Computed properties of Ca2MgAg4Ga3 (P-4m2)

This crystal was built from Ca2MgAu4Ga3 (P-4m2) by replacing Au by Ag.

How was it computed?
Structure relaxed by r2SCAN in our DFT code. Also run on that structure: the hybrid HSE06 (our DFT code) and the hybrid HSE12+SOC (our DFT code). Relaxed separately: PBEsol (our DFT code).

Computing times, on virtual CPUs of a shared AMD EPYC server
Method | k-points | One run
r2SCAN (our DFT code) | 7×7×3 | 79 s on 1 CPU
r2SCAN (VASP) | 7×7×3 | not given
PBEsol (our DFT code) | 7×7×3 | 32 s on 1 CPU
rMS-RPBEl (VASP) | 7×7×3 | not given
r2SCAN+SOC (our DFT code) | 7×7×3 | 81 s on 2 CPUs
HSE06 (our DFT code) | 7×7×3 | 80 s on 6 CPUs
HSE12+SOC (our DFT code) | 7×7×3 | 4 min on 16 CPUs
One run is the wall time to compute the 10-atom cell from scratch, at fixed geometry with those k-points, plus any analysis of its bands, orbitals and charges, which differs between methods.

HSE06 tends to make a metal's bands too wide and its moments too large, so a GGA is often nearer to measurement. HSE12+SOC tends to make a metal's bands too wide and its moments too large, so a GGA is often nearer to measurement. HSE12 is a refit of the screened hybrid HSE06, with more exact exchange. The density of states is a broadened average over interpolated bands, and can be 20% or more from the value at the Fermi level itself.

What does the calculation predict?
Property | Method and value
Formation energy (eV/atom) | r2SCAN gives −0.285, PBEsol gives −0.301
Volume per atom (Å³) | r2SCAN gives 21.11, PBEsol gives 20.63
Bulk modulus (GPa) | PBEsol gives 59
Density of states at E_F (states/eV per atom) | r2SCAN gives 0.45, HSE06 gives 0.38, PBEsol gives 0.47, HSE12+SOC gives 0.35
Highest phonon at Γ (cm⁻¹) | PBEsol gives 235

It has no band gap in r2SCAN. It has none in HSE06 or HSE12+SOC either.

What is known of its stability?
At 0 K, PBEsol finds no imaginary vibration at the zone centre, though the machine-learned potential PET-OMat-S finds almost no stiffness against one strain.

Where are the atoms?
The crystal is tetragonal (P-4m2). Its primitive cell in fractional coordinates:
a, b, c = 4.352, 4.352, 11.147 Å; α, β, γ = 90°, 90°, 90°
Mg 0 0 0
Ca 0 0.5 0.2633
Ca 0.5 0 0.7367
Ga 0.5 0.5 0
Ga 0 0.5 0.6303
Ga 0.5 0 0.3697
Ag 0.5 0.5 0.5
Ag 0 0 0.5
Ag 0 0.5 0.8567
Ag 0.5 0 0.1433